Sc4Ir2Cu (R-3m)

Sc4Ir2Cu was built from Sc4Ir2Pt (R-3m) by replacing Pt by Cu.

Our DFT code relaxed the cell in r2SCAN, with our DFT code's soft PAW datasets, plane waves to 500 eV, Gaussian smearing of 0.1 eV. A copy was also relaxed with PBEsol (our DFT code) and BEEF-vdW (VASP).

Computing times, on virtual CPUs of a shared AMD EPYC server
Method | k-points | One run
r2SCAN (our DFT code) | 10×10×10 | 84 s on 1 CPU
PBEsol (our DFT code) | 10×10×10 | 63 s on 1 CPU
BEEF-vdW (VASP) | 10×10×10 | not given
r2SCAN+SOC (our DFT code) | 10×10×10 | 2 min on 2 CPUs
One run is the wall time to compute the 7-atom cell from scratch, at fixed geometry with those k-points, plus any analysis of its bands, orbitals and charges, which differs between methods.

The resistivity is only the part that phonons cause in a perfect, ordered crystal, by the Boltzmann equation with harmonic phonons and no thermal expansion. In tests, half of 74 compounds measured 1.1 to 2 times r2SCAN's value, or 1.2 to 2.1 times PBEsol's, in part from their defects. A quarter measured more, carbides often several times as much, and a few about a third less than was computed. Spin-orbit coupling is left out, and can matter with Ir: in tests with Ta, W, Re, Ir and Pt, leaving it out put the resistivity 4 to 36% low. The mean over directions is the inverse of the mean conductivity, and is near a polycrystal's value. BEEF-vdW is a GGA with nonlocal correlation for dispersion forces, fitted with surface chemistry in mind.

data_Sc4Ir2Cu
_symmetry_space_group_name_H-M 'R-3m'
_symmetry_Int_Tables_number 166
_cell_length_a 4.538
_cell_length_b 4.538
_cell_length_c 21.946
_cell_angle_alpha 90
_cell_angle_beta 90
_cell_angle_gamma 120
loop_
_atom_site_label
_atom_site_fract_x
_atom_site_fract_y
_atom_site_fract_z
Sc1 0 0 0.128
Sc2 0 0 0.3789
Ir1 0 0 0.2525
Cu1 0 0 0

Method | Formation energy (eV/atom) | Volume per atom (Å³) | Resistivity from phonons at 300 K (mean over directions), in μΩ cm | Bulk modulus (GPa)
r2SCAN | −0.806 | 18.64 | 22.5 | n/a
PBEsol | −0.701 | 18.21 | 21.3 | 123
BEEF-vdW | −0.718 | 19.05 | n/a | n/a

It has no band gap in r2SCAN.

At 0 K, r2SCAN finds no imaginary vibration in a supercell of 448 atoms.